Pb2ZrTiO6 (Fm-3m)

Pb2ZrTiO6 was built from Ba2ZrTiO6 (Imm2; itself made from BaTiO3 by substitution) by replacing Ba by Pb.

How was it computed?
PBEsol: plane-wave DFT (VASP), gave the structure
HSE06: hybrid DFT (our DFT code), at the PBEsol geometry
MACE-MPA-0: machine-learned potential, relaxed for itself

Computing times, on virtual CPUs of a shared Intel Xeon (Granite Rapids) server
Method | k-points | One run
PBEsol (VASP) | 6×6×6 | not given
TASK (GPAW) | 6×6×6 | 22 min on 2 CPUs
HSE06 (our DFT code) | 3×3×3 | not given
MACE-MPA-0 | n/a | under 1 s on 1 CPU
One run is the wall time to compute the 10-atom cell from scratch, at fixed geometry with those k-points, plus any analysis of its bands, orbitals and charges, which differs between methods.

A machine-learned potential finds that this structure, once disturbed, distorts and gains at least 24 meV per atom. The HSE06 k-mesh misses a band edge, which was reached by a step of 0.22 eV along the PBEsol bands. Spin-orbit coupling is left out of the properties listed below, though the crystal holds Pb.

What does the calculation predict?
Property | Method and value
Band gap (eV) | PBEsol gives 2.32, HSE06 gives 3.88
Formation energy (eV/atom) | PBEsol gives −2.468, MACE-MPA-0 gives −2.490
Volume per atom (Å³) | PBEsol gives 13.07, MACE-MPA-0 gives 13.65
Harmonic-mean hole mass (m_e) | PBEsol gives 0.44
Mean electronic permittivity | PBEsol gives 7.64
Highest TO phonon at Γ (cm⁻¹) | PBEsol gives 820, MACE-MPA-0 gives 780

In PBEsol the gap is indirect; the valence edge is mainly O p and Pb s; the conduction edge is mainly Ti d and Zr d.

What has been measured?
A sample of this composition has been made, with a cell that fits P4mm (Frantti et al., 2000).

What is known of its stability?
At 0 K, PBEsol finds it unstable, with imaginary vibration at the zone centre (down to 141i cm⁻¹).

Where are the atoms?
Cubic, Fm-3m (No. 225), with a = 8.056 Å
O 24e (0, 0, 0.242)
Ti 4a (0, 0, 0)
Zr 4b (0, 0, 1/2)
Pb 8c (1/4, 1/4, 1/4)

Zr has 6 O at 2.08 Å; Ti has 6 O at 1.95 Å.